Relaxed structures: RuPtPdNi

Shear strain was applied to RuPtPdNi between [001] and [010]. The strain is the decrease of the right angle between them, in hundredths of a radian. Indices refer to the conventional cell of the ordered crystal (Pmmm). On the tetragonal axes of the simpler crystal in which Ru and Ni aren't told apart, [001] is of the type <001> and [010] is of the type <100>. Only the atoms relaxed in the strained cells.

RuPtPdNi (Pmmm), relaxed in PW91 (GPAW):
{"group": "Pmmm", "cell": {"a": 3.819, "b": 3.821, "c": 3.831}, "sites": [["Ni", "1f", 0.5, 0.5, 0], ["Pd", "1d", 0.5, 0, 0.5], ["Pt", "1g", 0, 0.5, 0.5], ["Ru", "1a", 0, 0, 0]]}

RuPtPdNi (Pmmm), relaxed in LDA (SIESTA):
{"group": "Pmmm", "cell": {"a": 3.731, "b": 3.738, "c": 3.754}, "sites": [["Ni", "1f", 0.5, 0.5, 0], ["Pd", "1d", 0.5, 0, 0.5], ["Pt", "1g", 0, 0.5, 0.5], ["Ru", "1a", 0, 0, 0]]}

RuPtPdNi (Pmmm), +1.5% shear strain between [001] and [010], relaxed in PBEsol (Quantum ESPRESSO):
{"group": "P2/m", "cell": {"a": 3.765, "b": 3.762, "c": 3.778, "beta": 90.86}, "sites": [["Ni", "1e", 0.5, 0.5, 0], ["Pd", "1f", 0, 0.5, 0.5], ["Pt", "1g", 0.5, 0, 0.5], ["Ru", "1a", 0, 0, 0]]}

RuPtPdNi (Pmmm), +1.5% shear strain between [001] and [010], relaxed in PW91 (GPAW):
{"group": "P2/m", "cell": {"a": 3.821, "b": 3.819, "c": 3.831, "beta": 90.86}, "sites": [["Ni", "1e", 0.5, 0.5, 0], ["Pd", "1f", 0, 0.5, 0.5], ["Pt", "1g", 0.5, 0, 0.5], ["Ru", "1a", 0, 0, 0]]}

RuPtPdNi (Pmmm), +1.5% shear strain between [001] and [010], relaxed in LDA (SIESTA):
{"group": "P2/m", "cell": {"a": 3.739, "b": 3.732, "c": 3.754, "beta": 90.86}, "sites": [["Ni", "1e", 0.5, 0.5, 0], ["Pd", "1f", 0, 0.5, 0.5], ["Pt", "1g", 0.5, 0, 0.5], ["Ru", "1a", 0, 0, 0]]}

RuPtPdNi (Pmmm), +3% shear strain between [001] and [010], relaxed in PBEsol (Quantum ESPRESSO):
{"group": "P2/m", "cell": {"a": 3.766, "b": 3.762, "c": 3.778, "beta": 91.72}, "sites": [["Ni", "1e", 0.5, 0.5, 0], ["Pd", "1f", 0, 0.5, 0.5], ["Pt", "1g", 0.5, 0, 0.5], ["Ru", "1a", 0, 0, 0]]}

RuPtPdNi (Pmmm), +3% shear strain between [001] and [010], relaxed in PW91 (GPAW):
{"group": "P2/m", "cell": {"a": 3.822, "b": 3.819, "c": 3.832, "beta": 91.72}, "sites": [["Ni", "1e", 0.5, 0.5, 0], ["Pd", "1f", 0, 0.5, 0.5], ["Pt", "1g", 0.5, 0, 0.5], ["Ru", "1a", 0, 0, 0]]}

RuPtPdNi (Pmmm), +3% shear strain between [001] and [010], relaxed in LDA (SIESTA):
{"group": "P2/m", "cell": {"a": 3.739, "b": 3.732, "c": 3.754, "beta": 91.72}, "sites": [["Ni", "1e", 0.5, 0.5, 0], ["Pd", "1f", 0, 0.5, 0.5], ["Pt", "1g", 0.5, 0, 0.5], ["Ru", "1a", 0, 0, 0]]}

RuPtPdNi (Pmmm), +4.5% shear strain between [001] and [010], relaxed in PBEsol (Quantum ESPRESSO):
{"group": "P2/m", "cell": {"a": 3.766, "b": 3.762, "c": 3.779, "beta": 92.58}, "sites": [["Ni", "1e", 0.5, 0.5, 0], ["Pd", "1f", 0, 0.5, 0.5], ["Pt", "1g", 0.5, 0, 0.5], ["Ru", "1a", 0, 0, 0]]}

RuPtPdNi (Pmmm), +4.5% shear strain between [001] and [010], relaxed in PW91 (GPAW):
{"group": "P2/m", "cell": {"a": 3.822, "b": 3.819, "c": 3.832, "beta": 92.58}, "sites": [["Ni", "1e", 0.5, 0.5, 0], ["Pd", "1f", 0, 0.5, 0.5], ["Pt", "1g", 0.5, 0, 0.5], ["Ru", "1a", 0, 0, 0]]}

RuPtPdNi (Pmmm), +4.5% shear strain between [001] and [010], relaxed in LDA (SIESTA):
{"group": "P2/m", "cell": {"a": 3.739, "b": 3.732, "c": 3.755, "beta": 92.58}, "sites": [["Ni", "1e", 0.5, 0.5, 0], ["Pd", "1f", 0, 0.5, 0.5], ["Pt", "1g", 0.5, 0, 0.5], ["Ru", "1a", 0, 0, 0]]}
